Relaxed structures: DyY

In DyY, every Dy atom was replaced by Sc, La or Lu. Each began in the structure of DyY, and the atoms and the lattice relaxed within its symmetry.

ScY (P-6m2), relaxed in LDA (VASP):
{"group": "P-6m2", "cell": {"a": 3.399, "c": 5.22}, "sites": [["Sc", "1e", "2/3", "1/3", 0], ["Y", "1b", 0, 0, 0.5]]}

LuY (P-6m2), relaxed in LDA (VASP):
{"group": "P-6m2", "cell": {"a": 3.481, "c": 5.372}, "sites": [["Lu", "1e", "2/3", "1/3", 0], ["Y", "1b", 0, 0, 0.5]]}

ScY (P-6m2), held on the lattice of DyY, relaxed in LDA (VASP):
{"group": "P-6m2", "cell": {"a": 3.478, "c": 5.501}, "sites": [["Sc", "1e", "2/3", "1/3", 0], ["Y", "1b", 0, 0, 0.5]]}
